Computed properties of Mg2Fe3Al (R-3m)

This crystal was derived from Mg2Co3Ga (R-3m) by replacing Co by Fe, then replacing Ga by Al.

Method
Structure relaxed by PBEsol in the program VASP. Also run on that structure: the hybrid HSE06 (our DFT code). Relaxed separately: the machine-learned potential PET-OMat-S.

Computing times, on virtual CPUs of a shared AMD EPYC server
Method | k-points | One run
PBEsol (VASP) | 10×10×10 | not given
r2SCAN (our DFT code) | 10×10×10 | 83 s on 4 CPUs
HSE06 (our DFT code) | 8×8×8 | 97 s on 8 CPUs
PET-OMat-S | n/a | under 1 s on 1 CPU
PBEsol+DMFT (w2dynamics) | 10×10×10 | not given
One run is the wall time to compute the 6-atom cell from scratch, at fixed geometry with those k-points, plus any analysis of its bands, orbitals and charges, which differs between methods. DMFT's k-points and times are for primitive cells, which can have fewer atoms, and one run covers its bands and all the iterations of its loop.

The anisotropy is the energy with the spins across an axis, as a mean over such directions, less that with them along it. Here that axis is the crystal's main axis of symmetry. It is the spin-orbit part alone, with no dipolar or shape energy, for a perfectly ordered crystal at 0 K, from the magnetic force theorem on a finer k-mesh than the one listed (in the first method, 16×16×16). In tests on 17 metals, PBEsol gave the measured sign for 16, but came within a factor of two for only 10. HSE06 tends to make a metal's bands too wide and its moments too large, so a GGA is often nearer to measurement. The spins were started parallel, and another order may lie lower.

Properties
Formation energy (eV/atom): PBEsol gives 0.002, PET-OMat-S gives −0.022
Spin moment per atom (μB): PBEsol gives 0.95, HSE06 gives 1.28
Volume per atom (Å³): PBEsol gives 14.09, PET-OMat-S gives 14.66
Magnetocrystalline anisotropy (positive for an easy axis), in meV/atom: PBEsol gives −0.266
Magnetocrystalline anisotropy per volume (positive for an easy axis), in MJ/m³: PBEsol gives −3.03

It has no band gap in PBEsol, and the states at the Fermi level are mainly Fe d. It has none in HSE06 either. Dynamical mean-field theory (PBEsol+DMFT in w2dynamics; U = 6.6 eV and J = 0.82 eV on Fe d) describes the paramagnet at 600 K. Such results depend on U and J. The paramagnet is a metal whose quasiparticles are damped, so its mass enhancement is rough. It has a mass enhancement of 3.6 and unscreened d moments of up to 1.5 μB.

Stability
At 0 K, PBEsol in our DFT code finds no imaginary vibration at the zone centre.

Structure
The crystal is trigonal (R-3m). Its primitive cell in extended XYZ format, in Å:
6
Lattice="2.4554 1.4176 4.0475 -2.4554 1.4176 4.0475 0 -2.8352 4.0475" pbc="T T T"
Mg 0 0 4.595
Mg 0 0 7.548
Fe 0 -1.418 2.024
Fe 1.228 0.709 2.024
Fe -1.228 0.709 2.024
Al 0 0 0